Computed properties of Pt4Bi3Sb5 (R3)

This crystal was derived from PtBi2 (P31m) by relaxing it anew from a structure of space group Pa-3, then replacing 62.5% of the Bi by Sb in an ordered pattern.

Structure relaxed by r2SCAN in our DFT code. Also run on that structure: optB88-vdW (VASP). Relaxed separately: PBE (our DFT code) and the machine-learned potential PET-OMat-S.

Computing times, on virtual CPUs of a shared Intel Xeon (Granite Rapids) server
Method | k-points | One run
r2SCAN (our DFT code) | 5×5×5 | 3.3 min on 2 CPUs
r2SCAN (VASP) | 5×5×5 | not given
PBE (our DFT code) | 5×5×5 | 4.7 min on 1 CPU
optB88-vdW (VASP) | 5×5×5 | not given
SCAN (VASP) | 5×5×5 | not given
PET-OMat-S | n/a | under 1 s on 1 CPU
One run is the wall time to compute the 12-atom cell from scratch, at fixed geometry with those k-points, plus any analysis of its bands, orbitals and charges, which differs between methods.

The density of states is a broadened average over interpolated bands, and can be 20% or more from the value at the Fermi level itself.

Formation energy (eV/atom): r2SCAN gives −0.418, PBE gives −0.367, PET-OMat-S gives −0.348
Volume per atom (Å³): r2SCAN gives 24.01, PBE gives 24.60, PET-OMat-S gives 24.56
Bulk modulus (GPa): PET-OMat-S gives 92
Density of states within 0.4 eV of E_F (states/eV per atom): r2SCAN gives 0.22, PBE gives 0.29, optB88-vdW gives 0.27

It has no band gap in r2SCAN, and the states at the Fermi level are mainly Sb p, Bi p and Pt d.

At 0 K, PET-OMat-S finds no imaginary vibration at the zone centre. Its r2SCAN energy of mixing from PtBi2 and PtSb2 in the Pa-3 structure is +10 meV/atom.

Trigonal, R3 (No. 146, hexagonal axes), with a = 9.287 Å, c = 11.570 Å
Pt 3a (0, 0, 0.9916), 9b (0.4913, 0.0013, 0.0022)
Sb 3a (0, 0, 0.3773), 9b (0.4194, 0.0834, 0.2082), 3a (0, 0, 0.6246)
Bi 9b (0.2482, 0.2525, 0.1251)